Relaxed structures from a DFT study of Ru on Zr's site in ZrO2 (P21/c)

They can include metastable forms and reference structures, such as a clean host or a free molecule. Learned potentials proposed many of the starting structures, and made any amorphous part.

A periodic cell (O48RuZr23, net moment 2 μB), relaxed in HSE06:
72
Lattice="6.0144 -5.2253 -5.2696 6.0144 5.2253 -5.2696 3.4302 0 10.5104" pbc="T T T"
O 8.545 0.892 -7.091
Zr 10.242 -0.235 -6.795
Zr 7.303 -2.869 -6.368
Zr 7.348 2.421 -6.367
O 9.039 -1.762 -6.032
O 10.926 1.269 -5.416
O 11.366 -1.288 -5.153
O 6.236 -1.236 -5.147
O 6.276 4.054 -5.117
O 8.107 1.727 -4.469
O 7.999 -3.6 -4.415
Zr 9.779 -2.425 -4.159
Zr 9.825 2.813 -4.188
Zr 12.07 0.204 -3.76
Zr 6.909 0.23 -3.742
O 8.614 -0.907 -3.438
O 5.395 -3.93 -2.797
O 10.492 1.329 -2.784
O 5.36 1.378 -2.753
O 5.807 -1.352 -2.519
O 10.951 -1.361 -2.531
O 5.885 3.917 -2.509
O 7.691 -4.349 -1.855
O 12.813 0.89 -1.877
O 2.526 0.884 -1.836
O 7.677 0.877 -1.835
Zr 4.234 -0.219 -1.543
Zr 9.399 -0.224 -1.546
Zr 14.569 -0.177 -1.545
Zr 6.474 -2.818 -1.122
Zr 6.5 2.388 -1.096
O 3.069 -1.735 -0.803
O 8.21 -1.743 -0.825
O 8.215 3.506 -0.81
O 4.915 1.257 -0.123
O 10.072 1.268 -0.141
O 5.392 -1.281 0.109
O 10.533 -1.266 0.108
O 7.252 -3.52 0.755
O 7.254 1.723 0.785
O 12.398 1.716 0.777
Zr 8.965 -2.396 1.079
Zr 8.972 2.845 1.096
Zr 6.061 0.221 1.509
Zr 11.209 0.221 1.521
Ru 0.984 0.154 1.74
O 2.592 -0.909 1.832
O 7.768 -0.897 1.814
O 7.768 4.332 1.818
O 12.923 -0.908 1.851
O 9.663 -3.891 2.442
O 4.48 1.321 2.495
O 9.649 1.345 2.489
O 4.928 -1.353 2.734
O 10.088 -1.35 2.741
O 10.104 3.886 2.738
O 6.822 0.905 3.399
Zr 3.432 -0.233 3.745
Zr 8.533 -0.215 3.721
Zr 5.634 -2.844 4.151
Zr 5.653 2.403 4.152
O 7.305 -1.683 4.451
O 7.365 3.531 4.459
O 9.08 -3.823 4.977
O 4.08 1.27 5.108
O 9.214 1.307 5.117
O 4.525 -1.267 5.376
O 6.415 1.741 6.037
Zr 8.132 -2.423 6.316
Zr 8.148 2.89 6.335
Zr 5.235 0.23 6.765
O 6.927 -0.89 7.075

A periodic cell (O48RuZr23, charge -1, net moment 1 μB), relaxed in HSE06:
72
Lattice="6.0144 -5.2253 -5.2696 6.0144 5.2253 -5.2696 3.4302 0 10.5104" pbc="T T T"
O 8.526 0.887 -7.076
Zr 10.265 -0.21 -6.8
Zr 7.343 2.435 -6.362
Zr 7.338 -2.87 -6.341
O 9.059 -1.74 -6.06
O 10.933 1.274 -5.397
O 11.383 -1.27 -5.152
O 6.251 4.029 -5.156
O 6.243 -1.229 -5.14
O 8.096 1.758 -4.457
O 8.062 -3.53 -4.45
Zr 9.752 -2.427 -4.176
Zr 9.827 2.849 -4.174
Zr 12.06 0.215 -3.753
Zr 6.915 0.242 -3.743
O 8.635 -0.862 -3.444
O 5.329 -3.901 -2.753
O 5.356 1.365 -2.761
O 10.494 1.352 -2.77
O 5.825 -1.343 -2.518
O 10.954 -1.338 -2.515
O 5.84 3.881 -2.503
O 12.815 0.896 -1.862
O 7.706 -4.312 -1.838
O 2.537 0.881 -1.844
O 7.674 0.889 -1.828
Zr 4.249 -0.217 -1.545
Zr 9.398 -0.21 -1.541
Zr 14.574 -0.175 -1.543
Zr 6.48 -2.829 -1.125
Zr 6.487 2.404 -1.101
O 3.079 -1.738 -0.817
O 8.214 -1.726 -0.818
O 8.212 3.515 -0.811
O 4.927 1.268 -0.131
O 10.07 1.281 -0.136
O 5.399 -1.264 0.109
O 10.535 -1.255 0.117
O 7.251 -3.5 0.778
O 7.256 1.738 0.793
O 12.392 1.736 0.79
Zr 8.971 -2.388 1.085
Zr 8.971 2.859 1.091
Zr 6.062 0.232 1.513
Zr 11.207 0.232 1.53
Ru 0.955 0.142 1.747
O 2.663 -0.884 1.825
O 7.778 -0.88 1.816
O 12.92 -0.882 1.832
O 7.77 4.347 1.818
O 9.669 -3.889 2.448
O 4.5 1.343 2.495
O 9.642 1.36 2.492
O 4.968 -1.337 2.745
O 10.09 -1.346 2.747
O 10.112 3.894 2.726
O 6.831 0.913 3.407
Zr 3.414 -0.216 3.717
Zr 8.542 -0.212 3.727
Zr 5.646 2.411 4.149
Zr 5.636 -2.829 4.157
O 7.317 -1.682 4.453
O 7.349 3.54 4.453
O 9.086 -3.82 4.987
O 4.079 1.284 5.111
O 9.212 1.307 5.119
O 4.524 -1.255 5.371
O 6.414 1.751 6.038
Zr 8.15 -2.427 6.336
Zr 8.151 2.905 6.337
Zr 5.239 0.237 6.759
O 6.937 -0.884 7.07

A periodic cell (O48RuZr23, charge -2), relaxed in HSE06:
72
Lattice="6.0144 -5.2253 -5.2696 6.0144 5.2253 -5.2696 3.4302 0 10.5104" pbc="T T T"
O 8.512 0.868 -7.07
Zr 10.287 -0.206 -6.812
Zr 7.345 2.441 -6.363
Zr 7.344 -2.88 -6.329
O 9.067 -1.737 -6.066
O 10.942 1.264 -5.389
O 6.232 4.016 -5.189
O 11.39 -1.265 -5.144
O 6.249 -1.222 -5.142
O 8.096 1.761 -4.459
O 8.06 -3.496 -4.432
Zr 9.747 -2.424 -4.181
Zr 9.855 2.836 -4.178
Zr 6.917 0.245 -3.748
Zr 12.064 0.218 -3.747
O 8.64 -0.851 -3.442
O 5.351 1.347 -2.771
O 10.489 1.347 -2.76
O 5.272 -3.873 -2.73
O 5.833 -1.337 -2.529
O 10.95 -1.343 -2.511
O 5.816 3.833 -2.476
O 2.533 0.87 -1.845
O 7.669 0.885 -1.829
O 12.799 0.878 -1.847
O 7.722 -4.267 -1.685
Zr 4.243 -0.222 -1.559
Zr 9.4 -0.21 -1.535
Zr 14.58 -0.172 -1.541
Zr 6.467 -2.815 -1.126
Zr 6.469 2.388 -1.102
O 3.1 -1.766 -0.849
O 8.21 -1.705 -0.804
O 8.204 3.487 -0.824
O 4.919 1.262 -0.135
O 10.065 1.282 -0.134
O 5.408 -1.258 0.094
O 10.54 -1.251 0.12
O 7.221 -3.451 0.838
O 7.249 1.739 0.801
O 12.383 1.744 0.795
Zr 8.971 -2.391 1.086
Zr 8.971 2.855 1.082
Zr 6.055 0.223 1.52
Zr 11.21 0.233 1.532
O 2.745 -0.909 1.783
O 7.797 -0.859 1.815
O 12.922 -0.877 1.821
O 7.777 4.355 1.807
Ru 0.993 0.131 1.851
O 9.676 -3.901 2.427
O 4.496 1.341 2.49
O 9.642 1.362 2.491
O 10.091 -1.356 2.749
O 5.029 -1.348 2.734
O 10.118 3.89 2.709
O 6.835 0.917 3.408
Zr 3.344 -0.227 3.664
Zr 8.544 -0.217 3.727
Zr 5.635 -2.821 4.153
Zr 5.639 2.402 4.151
O 7.337 3.544 4.447
O 7.308 -1.669 4.452
O 9.044 -3.768 4.915
O 4.089 1.285 5.108
O 9.212 1.306 5.115
O 4.507 -1.255 5.353
O 6.421 1.748 6.036
Zr 8.163 -2.443 6.335
Zr 8.163 2.917 6.327
Zr 5.234 0.233 6.737
O 6.939 -0.885 7.056

A periodic cell (O48RuZr23, charge -4), relaxed in HSE06:
72
Lattice="6.0144 -5.2253 -5.2696 6.0144 5.2253 -5.2696 3.4302 0 10.5104" pbc="T T T"
O 8.534 0.84 -7.086
Zr 10.331 -0.216 -6.812
Zr 7.375 -2.898 -6.361
Zr 7.359 2.432 -6.366
O 9.095 -1.747 -6.122
O 10.874 1.284 -5.367
O 6.179 3.864 -5.295
O 6.279 -1.256 -5.178
O 11.389 -1.29 -5.178
O 8.094 -3.411 -4.482
O 8.077 1.792 -4.426
Zr 9.806 -2.398 -4.196
Zr 12.217 0.281 -3.867
Zr 6.929 0.208 -3.759
O 8.681 -0.818 -3.491
Ru 7.119 -4.812 -3.287
O 5.378 1.36 -2.783
O 10.479 1.355 -2.756
O 5.282 -3.854 -2.701
O 5.865 -1.346 -2.576
O 10.977 -1.345 -2.546
O 5.862 3.879 -2.508
O 2.559 0.845 -1.865
O 7.649 0.78 -1.794
O 12.802 0.823 -1.849
Zr 4.291 -0.255 -1.579
Zr 9.446 -0.225 -1.573
Zr 14.577 -0.221 -1.545
Zr 6.53 -2.963 -1.103
Zr 6.513 2.399 -1.125
O 8.293 -1.882 -0.893
O 3.101 -1.772 -0.867
O 8.336 3.317 -0.938
O 7.369 -4.732 -0.476
O 4.936 1.256 -0.153
O 10.098 1.246 -0.146
O 5.41 -1.244 0.04
O 10.552 -1.25 0.097
O 12.432 1.72 0.763
O 7.226 1.8 0.8
Zr 9.024 2.828 1.042
Zr 8.955 -2.396 1.098
Zr 3.844 -2.338 1.111
O 7.056 -3.071 1.174
Zr 6.036 0.214 1.51
Zr 11.252 0.231 1.503
O 2.728 -0.792 1.695
O 7.897 -0.687 1.713
O 12.953 -0.891 1.798
O 7.843 4.328 1.803
O 9.676 -3.912 2.427
O 4.479 1.367 2.486
O 9.684 1.373 2.475
O 10.1 -1.375 2.721
O 5.026 -1.33 2.693
O 10.16 3.888 2.703
O 6.826 0.898 3.401
Zr 2.984 -0.051 3.611
Zr 8.553 -0.212 3.685
Zr 5.622 -2.804 4.085
Zr 5.601 2.382 4.14
O 7.361 -1.711 4.37
O 7.289 3.519 4.438
O 9.096 -3.839 4.938
O 9.219 1.238 5.099
O 4.064 1.285 5.122
O 4.61 -1.339 5.422
O 6.421 1.715 6.02
Zr 8.207 -2.461 6.31
Zr 8.166 2.887 6.3
Zr 5.231 0.188 6.717
O 6.983 -0.898 7.019

A periodic cell (O48RuZr23, charge -3, net moment 1 μB), relaxed in HSE06:
72
Lattice="6.0144 -5.2253 -5.2696 6.0144 5.2253 -5.2696 3.4302 0 10.5104" pbc="T T T"
O 8.541 0.847 -7.082
Zr 10.328 -0.213 -6.816
Zr 7.349 2.437 -6.368
Zr 7.365 -2.892 -6.34
O 9.092 -1.746 -6.102
O 10.887 1.285 -5.351
O 6.176 3.86 -5.316
O 6.268 -1.262 -5.16
O 11.399 -1.276 -5.172
O 8.084 -3.422 -4.442
O 8.072 1.799 -4.42
Zr 9.796 -2.398 -4.19
Zr 9.843 2.866 -4.157
Zr 6.925 0.215 -3.753
Zr 12.153 0.262 -3.838
O 8.676 -0.821 -3.483
Ru 7.144 -4.839 -3.167
O 5.37 1.35 -2.782
O 10.481 1.348 -2.755
O 5.304 -3.837 -2.683
O 5.855 -1.336 -2.554
O 10.968 -1.344 -2.544
O 5.842 3.844 -2.506
O 12.795 0.832 -1.852
O 2.548 0.854 -1.854
O 7.648 0.794 -1.796
Zr 4.267 -0.241 -1.574
Zr 9.435 -0.217 -1.566
Zr 14.577 -0.208 -1.561
Zr 6.495 -2.846 -1.074
Zr 6.502 2.384 -1.124
O 7.368 -4.668 -0.9
O 8.289 -1.848 -0.89
O 8.328 3.314 -0.931
O 3.097 -1.761 -0.849
O 4.933 1.253 -0.145
O 10.099 1.255 -0.138
O 5.41 -1.256 0.063
O 10.55 -1.251 0.103
O 12.417 1.733 0.774
O 7.224 1.793 0.813
Zr 9.01 2.827 1.044
O 7.112 -3.2 1.062
Zr 8.978 -2.394 1.096
Zr 6.053 0.221 1.521
Zr 11.25 0.23 1.519
O 2.757 -0.785 1.748
O 7.87 -0.745 1.731
O 7.84 4.387 1.733
O 12.961 -0.88 1.794
O 9.683 -3.904 2.432
O 4.492 1.358 2.497
O 9.673 1.368 2.478
O 10.103 -1.369 2.732
O 5.027 -1.345 2.71
O 10.144 3.887 2.679
O 6.829 0.894 3.405
Zr 3.169 -0.151 3.654
Zr 8.551 -0.222 3.695
Zr 5.635 -2.816 4.104
Zr 5.618 2.389 4.139
O 7.355 -1.712 4.39
O 7.291 3.531 4.417
O 9.092 -3.845 4.95
O 9.223 1.234 5.1
O 4.068 1.286 5.12
O 4.552 -1.283 5.368
O 6.42 1.728 6.024
Zr 8.189 -2.456 6.318
Zr 8.168 2.887 6.296
Zr 5.231 0.203 6.72
O 6.963 -0.898 7.031

A periodic cell (O48RuZr23, charge +2, net moment 2 μB), relaxed in DD-RSH-CAM:
72
Lattice="6.0144 -5.2253 -5.2696 6.0144 5.2253 -5.2696 3.4302 0 10.5104" pbc="T T T"
O 8.596 0.929 -7.14
Zr 10.24 -0.254 -6.791
Zr 7.348 -2.828 -6.377
Zr 7.392 2.381 -6.386
O 9.033 -1.743 -5.996
O 10.936 1.304 -5.445
O 6.215 -1.274 -5.132
O 11.363 -1.273 -5.146
O 6.292 4.084 -5.05
O 8.148 1.694 -4.503
O 8.041 -3.655 -4.447
Zr 9.831 2.795 -4.215
Zr 9.853 -2.397 -4.133
Zr 12.102 0.218 -3.765
Zr 6.932 0.225 -3.739
O 8.607 -0.954 -3.408
O 5.449 -3.939 -2.848
O 10.546 1.325 -2.808
O 5.384 1.379 -2.758
O 10.962 -1.357 -2.52
O 5.764 -1.343 -2.502
O 5.864 3.979 -2.541
O 7.638 -4.325 -2.008
O 7.712 0.912 -1.88
O 12.878 0.928 -1.899
O 2.542 0.936 -1.85
Zr 14.542 -0.235 -1.566
Zr 4.23 -0.196 -1.519
Zr 9.402 -0.228 -1.549
Zr 6.49 -2.786 -1.113
Zr 6.525 2.393 -1.114
O 3.054 -1.696 -0.766
O 8.19 -1.709 -0.787
O 8.192 3.554 -0.801
O 10.102 1.272 -0.17
O 4.936 1.28 -0.125
O 5.382 -1.277 0.126
O 10.517 -1.277 0.118
O 7.296 -3.573 0.689
O 7.279 1.695 0.739
O 12.43 1.688 0.733
Zr 8.957 -2.385 1.093
Zr 8.979 2.828 1.085
Zr 6.068 0.232 1.51
Zr 11.225 0.215 1.498
Ru 0.903 0.242 1.562
O 2.394 -0.819 1.784
O 7.735 -0.937 1.856
O 12.902 -0.949 1.886
O 7.762 4.289 1.857
O 9.643 -3.876 2.524
O 4.485 1.329 2.498
O 9.681 1.329 2.465
O 4.796 -1.342 2.725
O 10.09 -1.341 2.755
O 10.087 3.878 2.771
O 6.832 0.914 3.381
Zr 8.537 -0.21 3.714
Zr 3.385 -0.2 3.751
Zr 5.628 -2.844 4.138
Zr 5.652 2.388 4.165
O 7.326 -1.699 4.479
O 7.379 3.517 4.496
O 4.071 1.265 5.12
O 9.253 1.308 5.107
O 9.271 -4.012 5.235
O 4.508 -1.264 5.385
O 6.412 1.71 6.031
Zr 8.066 -2.351 6.341
Zr 8.115 2.855 6.364
Zr 5.203 0.234 6.792
O 6.881 -0.9 7.117

A periodic cell (O48RuZr23, charge +1, net moment 3 μB), relaxed in DD-RSH-CAM:
72
Lattice="6.0144 -5.2253 -5.2696 6.0144 5.2253 -5.2696 3.4302 0 10.5104" pbc="T T T"
O 8.576 0.92 -7.125
Zr 10.218 -0.264 -6.775
Zr 7.383 2.401 -6.388
O 9.011 -1.755 -5.979
O 10.933 1.279 -5.452
O 11.338 -1.296 -5.135
O 6.212 -1.209 -5.144
O 6.262 4.189 -5.004
O 8.137 1.703 -4.499
O 7.949 -3.715 -4.413
Zr 9.841 2.787 -4.2
Zr 9.797 -2.425 -4.145
Zr 12.088 0.204 -3.773
Zr 6.92 0.237 -3.743
O 8.592 -0.957 -3.41
O 5.469 -3.957 -2.872
O 10.51 1.309 -2.815
O 5.383 1.384 -2.762
O 5.78 -1.353 -2.51
O 10.942 -1.37 -2.525
O 5.897 3.949 -2.483
O 7.691 -4.372 -1.886
O 2.536 0.919 -1.856
O 7.703 0.898 -1.866
O 12.826 0.923 -1.92
Zr 4.221 -0.218 -1.541
Zr 9.399 -0.231 -1.55
Zr 14.552 -0.152 -1.542
Zr 6.475 -2.802 -1.129
Zr 6.524 2.372 -1.091
O 3.05 -1.702 -0.76
O 8.191 -1.728 -0.807
O 8.204 3.53 -0.775
O 10.095 1.266 -0.163
O 4.931 1.257 -0.129
O 5.385 -1.298 0.117
O 10.518 -1.272 0.114
O 7.269 -3.551 0.708
O 12.425 1.682 0.738
O 7.272 1.69 0.756
Zr 8.952 -2.391 1.074
Zr 8.964 2.844 1.111
Zr 6.061 0.219 1.507
Zr 11.217 0.219 1.5
O 7.742 -0.927 1.846
Ru 1.001 0.125 1.766
O 7.752 4.307 1.85
O 2.537 -0.912 1.864
O 12.91 -0.946 1.901
O 9.678 -3.891 2.413
O 4.479 1.305 2.484
O 9.681 1.334 2.466
O 4.883 -1.363 2.743
O 10.069 -1.347 2.745
O 10.079 3.886 2.79
O 6.839 0.941 3.363
Zr 8.525 -0.204 3.716
Zr 3.449 -0.243 3.781
Zr 5.637 -2.852 4.147
Zr 10.716 -2.857 4.109
Zr 5.669 2.404 4.152
O 7.272 -1.635 4.484
O 7.374 3.56 4.501
O 9.059 -3.75 4.902
O 4.11 1.267 5.092
O 9.242 1.352 5.1
O 4.506 -1.27 5.403
O 6.441 1.721 6.014
Zr 8.124 -2.404 6.297
Zr 8.136 2.887 6.346
Zr 5.245 0.234 6.771
O 6.898 -0.919 7.114

A periodic cell (O48RuZr23, net moment 2 μB), relaxed in DD-RSH-CAM:
72
Lattice="6.0144 -5.2253 -5.2696 6.0144 5.2253 -5.2696 3.4302 0 10.5104" pbc="T T T"
O 8.568 0.916 -7.122
Zr 10.238 -0.243 -6.791
Zr 7.308 -2.875 -6.368
Zr 7.357 2.417 -6.375
O 9.023 -1.743 -6.003
O 10.945 1.272 -5.437
O 11.347 -1.291 -5.138
O 6.214 -1.228 -5.134
O 6.255 4.058 -5.102
O 8.129 1.698 -4.501
O 7.994 -3.623 -4.427
Zr 9.767 -2.428 -4.153
Zr 9.822 2.813 -4.187
Zr 12.077 0.207 -3.764
Zr 6.917 0.235 -3.743
O 8.598 -0.932 -3.408
O 5.432 -3.929 -2.823
O 10.508 1.324 -2.804
O 5.38 1.377 -2.77
O 10.934 -1.36 -2.515
O 5.791 -1.348 -2.504
O 5.873 3.924 -2.491
O 7.716 -4.32 -1.881
O 2.541 0.906 -1.859
O 7.7 0.909 -1.865
O 12.828 0.917 -1.908
Zr 4.228 -0.225 -1.541
Zr 9.394 -0.227 -1.543
Zr 14.561 -0.178 -1.539
Zr 6.483 -2.817 -1.126
Zr 6.506 2.382 -1.097
O 3.053 -1.712 -0.775
O 8.19 -1.71 -0.791
O 8.197 3.533 -0.778
O 10.091 1.27 -0.158
O 4.931 1.257 -0.138
O 5.375 -1.288 0.123
O 10.516 -1.27 0.125
O 7.269 -3.544 0.729
O 12.417 1.69 0.747
O 7.27 1.694 0.757
Zr 8.958 -2.391 1.084
Zr 8.963 2.846 1.1
Zr 6.064 0.223 1.506
Zr 11.217 0.222 1.514
O 7.748 -0.924 1.846
Ru 0.992 0.142 1.757
O 7.749 4.305 1.848
O 2.57 -0.931 1.861
O 12.915 -0.93 1.877
O 9.679 -3.895 2.427
O 4.496 1.314 2.479
O 9.67 1.34 2.472
O 4.908 -1.355 2.749
O 10.071 -1.35 2.756
O 10.085 3.885 2.753
O 6.841 0.934 3.37
Zr 8.527 -0.217 3.721
Zr 3.426 -0.235 3.75
Zr 5.638 -2.849 4.147
Zr 5.657 2.399 4.15
O 7.287 -1.656 4.48
O 7.342 3.559 4.489
O 9.077 -3.799 4.944
O 4.098 1.271 5.094
O 9.233 1.316 5.101
O 4.505 -1.267 5.389
O 6.433 1.715 6.009
Zr 8.131 -2.419 6.314
Zr 8.145 2.894 6.334
Zr 5.242 0.233 6.763
O 6.906 -0.919 7.104

A periodic cell (O48RuZr23, charge -1, net moment 1 μB), relaxed in DD-RSH-CAM:
72
Lattice="6.0144 -5.2253 -5.2696 6.0144 5.2253 -5.2696 3.4302 0 10.5104" pbc="T T T"
O 8.545 0.915 -7.108
Zr 10.26 -0.209 -6.801
Zr 7.351 2.431 -6.364
Zr 7.343 -2.871 -6.342
O 9.042 -1.71 -6.032
O 10.953 1.276 -5.412
O 11.364 -1.271 -5.139
O 6.223 -1.228 -5.124
O 6.228 4.022 -5.146
O 8.072 -3.552 -4.474
O 8.117 1.727 -4.487
Zr 9.746 -2.424 -4.176
Zr 9.823 2.849 -4.172
Zr 12.068 0.217 -3.755
Zr 6.922 0.244 -3.743
O 8.615 -0.892 -3.413
O 5.35 -3.9 -2.769
O 10.513 1.347 -2.784
O 5.375 1.362 -2.776
O 5.808 -1.341 -2.502
O 10.936 -1.335 -2.499
O 5.821 3.887 -2.49
O 7.727 -4.283 -1.866
O 2.554 0.908 -1.869
O 7.693 0.92 -1.858
O 12.832 0.925 -1.892
Zr 4.241 -0.221 -1.543
Zr 9.391 -0.213 -1.539
Zr 14.566 -0.176 -1.539
Zr 6.489 -2.834 -1.126
Zr 6.494 2.403 -1.104
O 3.062 -1.712 -0.788
O 8.195 -1.697 -0.787
O 8.194 3.543 -0.782
O 10.089 1.284 -0.152
O 4.945 1.27 -0.147
O 5.381 -1.267 0.124
O 10.516 -1.258 0.133
O 7.269 -3.527 0.751
O 7.273 1.71 0.762
O 12.41 1.708 0.76
Zr 8.963 -2.386 1.088
Zr 8.963 2.861 1.093
Zr 6.069 0.235 1.511
Zr 11.216 0.234 1.526
Ru 0.964 0.133 1.749
O 7.759 -0.908 1.845
O 7.751 4.319 1.849
O 2.654 -0.913 1.856
O 12.906 -0.908 1.858
O 9.686 -3.892 2.434
O 4.518 1.34 2.479
O 9.661 1.355 2.476
O 10.091 3.895 2.742
O 4.952 -1.335 2.761
O 10.072 -1.342 2.761
O 6.849 0.94 3.378
Zr 3.408 -0.216 3.72
Zr 8.534 -0.216 3.729
Zr 5.653 2.408 4.147
Zr 5.644 -2.83 4.155
O 7.3 -1.656 4.482
O 7.327 3.57 4.483
O 9.098 -3.81 4.968
O 4.098 1.287 5.097
O 9.23 1.309 5.104
O 4.506 -1.257 5.387
O 6.431 1.722 6.01
Zr 8.143 -2.425 6.337
Zr 8.143 2.906 6.337
Zr 5.245 0.239 6.76
O 6.917 -0.913 7.1

A periodic cell (O48RuZr23, charge -2), relaxed in DD-RSH-CAM:
72
Lattice="6.0144 -5.2253 -5.2696 6.0144 5.2253 -5.2696 3.4302 0 10.5104" pbc="T T T"
O 8.527 0.897 -7.101
Zr 10.275 -0.203 -6.812
Zr 7.344 2.437 -6.366
Zr 7.349 -2.88 -6.335
O 9.05 -1.706 -6.043
O 10.966 1.263 -5.403
O 6.201 3.994 -5.193
O 11.375 -1.268 -5.132
O 6.23 -1.222 -5.125
O 8.076 -3.501 -4.472
O 8.115 1.733 -4.489
Zr 9.741 -2.417 -4.179
Zr 9.85 2.837 -4.176
Zr 6.921 0.25 -3.748
Zr 12.069 0.219 -3.747
O 8.619 -0.879 -3.412
O 5.37 1.347 -2.784
O 10.505 1.344 -2.778
O 5.279 -3.862 -2.732
O 5.823 -1.333 -2.513
O 10.934 -1.337 -2.493
O 5.788 3.836 -2.46
O 2.552 0.896 -1.87
O 7.692 0.919 -1.857
O 12.816 0.905 -1.877
O 7.752 -4.246 -1.738
Zr 4.241 -0.232 -1.555
Zr 9.394 -0.212 -1.534
Zr 14.571 -0.178 -1.54
Zr 6.482 -2.822 -1.129
Zr 6.478 2.385 -1.102
O 3.074 -1.733 -0.813
O 8.196 -1.68 -0.775
O 8.187 3.523 -0.793
O 10.083 1.286 -0.151
O 4.935 1.263 -0.15
O 5.39 -1.264 0.113
O 10.519 -1.251 0.137
O 7.244 -3.487 0.803
O 7.267 1.71 0.774
O 12.402 1.716 0.767
Zr 8.965 -2.388 1.093
Zr 8.964 2.856 1.087
Zr 6.064 0.224 1.518
Zr 11.216 0.238 1.528
O 2.74 -0.939 1.839
O 7.776 -0.891 1.845
O 12.911 -0.896 1.841
Ru 0.984 0.119 1.83
O 7.758 4.326 1.836
O 9.692 -3.906 2.411
O 4.515 1.336 2.475
O 9.656 1.358 2.475
O 10.1 3.892 2.722
O 10.074 -1.35 2.762
O 5.018 -1.345 2.756
O 6.849 0.942 3.382
Zr 3.362 -0.227 3.686
Zr 8.534 -0.222 3.73
Zr 5.645 2.404 4.146
Zr 5.647 -2.824 4.15
O 7.296 -1.646 4.48
O 7.306 3.576 4.477
O 9.049 -3.757 4.894
O 4.11 1.289 5.097
O 9.227 1.302 5.1
O 4.496 -1.26 5.373
O 6.436 1.722 6.009
Zr 8.158 -2.443 6.338
Zr 8.15 2.914 6.323
Zr 5.241 0.235 6.739
O 6.924 -0.911 7.088

A periodic cell (O48RuZr23, charge -4), relaxed in DD-RSH-CAM:
72
Lattice="6.0144 -5.2253 -5.2696 6.0144 5.2253 -5.2696 3.4302 0 10.5104" pbc="T T T"
O 8.554 0.871 -7.117
Zr 10.326 -0.217 -6.815
Zr 7.378 -2.896 -6.364
Zr 7.36 2.429 -6.368
O 9.078 -1.713 -6.099
O 10.901 1.284 -5.381
O 6.154 3.845 -5.298
O 6.261 -1.259 -5.158
O 11.381 -1.285 -5.165
O 8.114 -3.422 -4.512
O 8.095 1.763 -4.457
Zr 9.803 -2.386 -4.198
Zr 12.23 0.288 -3.87
Zr 6.931 0.212 -3.757
O 8.663 -0.846 -3.465
Ru 7.14 -4.813 -3.292
O 10.5 1.348 -2.771
O 5.391 1.354 -2.799
O 5.303 -3.842 -2.701
O 5.85 -1.338 -2.565
O 10.952 -1.347 -2.523
O 5.832 3.87 -2.487
O 12.813 0.841 -1.872
O 2.571 0.87 -1.888
O 7.666 0.813 -1.825
Zr 4.284 -0.263 -1.58
Zr 9.441 -0.222 -1.574
Zr 14.567 -0.223 -1.547
Zr 6.545 -2.961 -1.099
Zr 6.513 2.391 -1.124
O 8.284 -1.85 -0.866
O 8.322 3.332 -0.913
O 3.084 -1.748 -0.842
O 7.379 -4.729 -0.492
O 4.946 1.257 -0.166
O 10.116 1.251 -0.162
O 5.384 -1.239 0.058
O 10.536 -1.248 0.112
O 12.447 1.696 0.739
O 7.237 1.767 0.776
Zr 9.014 2.826 1.041
Zr 8.95 -2.387 1.107
Zr 3.848 -2.347 1.111
O 7.064 -3.084 1.151
Zr 6.041 0.216 1.514
Zr 11.258 0.238 1.499
O 2.742 -0.82 1.728
O 7.879 -0.711 1.745
O 12.942 -0.906 1.814
O 7.83 4.312 1.814
O 9.693 -3.915 2.407
O 4.493 1.366 2.47
O 9.698 1.37 2.46
O 10.086 -1.368 2.736
O 5.027 -1.339 2.702
O 10.138 3.892 2.716
O 6.835 0.923 3.383
Zr 2.984 -0.062 3.621
Zr 8.542 -0.219 3.689
Zr 5.632 -2.807 4.083
Zr 5.607 2.379 4.136
O 7.347 -1.689 4.398
O 7.265 3.549 4.465
O 9.1 -3.826 4.917
O 9.236 1.233 5.081
O 4.078 1.291 5.106
O 4.598 -1.349 5.443
O 6.433 1.69 5.995
Zr 8.198 -2.457 6.313
Zr 8.155 2.884 6.301
Zr 5.234 0.189 6.717
O 6.961 -0.926 7.049

A periodic cell (O48RuZr23, charge -3, net moment 1 μB), relaxed in DD-RSH-CAM:
72
Lattice="6.0144 -5.2253 -5.2696 6.0144 5.2253 -5.2696 3.4302 0 10.5104" pbc="T T T"
O 8.553 0.866 -7.108
Zr 10.328 -0.215 -6.822
Zr 7.348 2.434 -6.371
Zr 7.376 -2.887 -6.343
O 9.088 -1.718 -6.09
O 10.907 1.282 -5.355
O 6.157 3.838 -5.324
O 11.398 -1.267 -5.156
O 6.257 -1.27 -5.146
O 8.111 -3.421 -4.489
O 8.086 1.776 -4.448
Zr 9.793 -2.39 -4.197
Zr 9.839 2.859 -4.162
Zr 6.928 0.214 -3.755
Zr 12.139 0.264 -3.816
O 8.664 -0.842 -3.458
Ru 7.16 -4.837 -3.189
O 5.38 1.335 -2.799
O 10.491 1.343 -2.764
O 5.314 -3.833 -2.684
O 5.844 -1.33 -2.54
O 10.948 -1.345 -2.525
O 5.801 3.819 -2.484
O 12.803 0.847 -1.863
O 2.558 0.872 -1.873
O 7.662 0.823 -1.823
Zr 4.257 -0.245 -1.574
Zr 9.427 -0.218 -1.56
Zr 14.575 -0.21 -1.557
Zr 6.492 -2.838 -1.069
Zr 6.496 2.375 -1.127
O 7.418 -4.622 -0.974
O 8.268 -1.812 -0.858
O 8.302 3.337 -0.898
O 3.083 -1.744 -0.832
O 4.945 1.253 -0.158
O 10.108 1.265 -0.146
O 5.395 -1.261 0.076
O 10.533 -1.248 0.121
O 12.427 1.723 0.757
O 7.236 1.763 0.798
O 7.129 -3.236 1.035
Zr 8.998 2.829 1.047
Zr 8.979 -2.388 1.101
Zr 6.053 0.222 1.525
Zr 11.256 0.238 1.516
O 12.951 -0.888 1.805
O 2.764 -0.809 1.774
O 7.849 -0.777 1.767
O 7.819 4.374 1.755
O 9.694 -3.906 2.415
O 4.508 1.354 2.486
O 9.684 1.368 2.469
O 5.033 -1.355 2.722
O 10.089 -1.366 2.746
O 10.13 3.891 2.679
O 6.839 0.911 3.392
Zr 3.191 -0.166 3.664
Zr 8.546 -0.227 3.704
Zr 5.64 -2.819 4.109
Zr 5.625 2.391 4.137
O 7.342 -1.694 4.417
O 7.27 3.554 4.44
O 9.102 -3.839 4.931
O 9.238 1.226 5.091
O 4.089 1.293 5.11
O 4.528 -1.273 5.368
O 6.434 1.71 6.007
Zr 8.19 -2.461 6.32
Zr 8.156 2.887 6.303
Zr 5.234 0.206 6.724
O 6.95 -0.919 7.05
